Relaxed structures: CrVO4

The crystal structure of CrVO4 was changed from Cmmm to Imma, P2/m or Cmcm. The composition was held, and the atoms and the lattice relaxed within each structure's symmetry.

CrVO4 (Imma), spin-polarized, relaxed in PBE (Quantum ESPRESSO):
{"group": "Imma", "cell": {"a": 5.774, "b": 6.089, "c": 7.734}, "sites": [["Cr", "4b", 0, 0, 0.5], ["O", "8h", 0, 0.0316, 0.2461], ["O", "8i", 0.227, 0.25, 0.5033], ["V", "4e", 0, 0.25, 0.1148]]}
